Relaxed structures: Pd4Au4Bi

In Pd4Au4Bi, a fraction x of the Au atoms was replaced by Cd. Every composition used one cell of 18 atoms with 8 of these sites, and the atoms and the lattice relaxed.

Pd4Au4Bi (C2/m), relaxed in PBEsol:
{"group": "C2/m", "cell": {"a": 9.552, "b": 8.686, "c": 3.981, "beta": 114.6}, "sites": [["Au", "4g", 0, 0.3357, 0], ["Au", "4i", 0.1643, 0.5, 0.6643], ["Bi", "2a", 0, 0, 0], ["Pd", "8j", 0.169, 0.169, 0.669]]}

Pd4Au4Bi (C2/m), relaxed in r2SCAN:
{"group": "C2/m", "cell": {"a": 9.637, "b": 8.764, "c": 4.022, "beta": 114.59}, "sites": [["Au", "4g", 0, 0.3358, 0], ["Au", "4i", 0.1642, 0.5, 0.6641], ["Bi", "2a", 0, 0, 0], ["Pd", "8j", 0.1685, 0.1686, 0.6686]]}

Pd8CdAu7Bi2 (Cm), relaxed in r2SCAN:
{"group": "Cm", "cell": {"a": 9.673, "b": 8.762, "c": 8.073, "beta": 114.64}, "sites": [["Au", "2a", 0.1627, 0.5, 0.8314], ["Au", "2a", 0.1651, 0.5, 0.3327], ["Au", "2a", 0.3354, 0, 0.6673], ["Au", "4b", 0.0003, 0.3359, 0.5013], ["Au", "4b", 0.0014, 0.3359, 0.9997], ["Bi", "2a", 0.0025, 0, 0.5026], ["Bi", "2a", 0.4902, 0.5, 0.9933], ["Cd", "2a", 0.3381, 0, 0.1694], ["Pd", "4b", 0.1683, 0.1681, 0.331], ["Pd", "4b", 0.1708, 0.1671, 0.8384], ["Pd", "4b", 0.3299, 0.3299, 0.6638], ["Pd", "4b", 0.3324, 0.3306, 0.1676]]}

Pd8Cd5Au3Bi2 (Cm), relaxed in r2SCAN:
{"group": "Cm", "cell": {"a": 9.762, "b": 9.407, "c": 7.614, "beta": 113.03}, "sites": [["Au", "2a", 0.155, 0.5, 0.8251], ["Au", "2a", 0.1645, 0.5, 0.3354], ["Au", "2a", 0.3403, 0, 0.1682], ["Bi", "2a", 0.4882, 0.5, 0.4939], ["Bi", "2a", 0.498, 0.5, 0.9992], ["Cd", "2a", 0.3296, 0, 0.6668], ["Cd", "4b", 0.0046, 0.3294, 0.0084], ["Cd", "4b", 0.0048, 0.3272, 0.4963], ["Pd", "4b", 0.1689, 0.1673, 0.8347], ["Pd", "4b", 0.175, 0.165, 0.3369], ["Pd", "4b", 0.3276, 0.3286, 0.1601], ["Pd", "4b", 0.3312, 0.3216, 0.6692]]}

Pd8Cd7AuBi2 (C2), relaxed in r2SCAN:
{"group": "C2", "cell": {"a": 10.137, "b": 9.114, "c": 7.65, "beta": 112.11}, "sites": [["Au", "2b", 0, 0.654, 0.5], ["Bi", "2a", 0, 0.0026, 0], ["Bi", "2b", 0, 0.9845, 0.5], ["Cd", "2a", 0, 0.3343, 0], ["Cd", "2a", 0, 0.6722, 0], ["Cd", "2b", 0, 0.3254, 0.5], ["Cd", "4c", 0.1746, 0.5045, 0.3422], ["Cd", "4c", 0.175, 0.5038, 0.8324], ["Pd", "4c", 0.1657, 0.1765, 0.3339], ["Pd", "4c", 0.1689, 0.1717, 0.8329], ["Pd", "4c", 0.1704, 0.8272, 0.3343], ["Pd", "4c", 0.1752, 0.8298, 0.8394]]}

Pd4Cd4Bi (C2/m), relaxed in PBEsol:
{"group": "C2/m", "cell": {"a": 9.976, "b": 9.248, "c": 3.757, "beta": 112.05}, "sites": [["Bi", "2a", 0, 0, 0], ["Cd", "4g", 0, 0.3272, 0], ["Cd", "4i", 0.1727, 0.5, 0.6728], ["Pd", "8j", 0.1713, 0.1712, 0.6714]]}
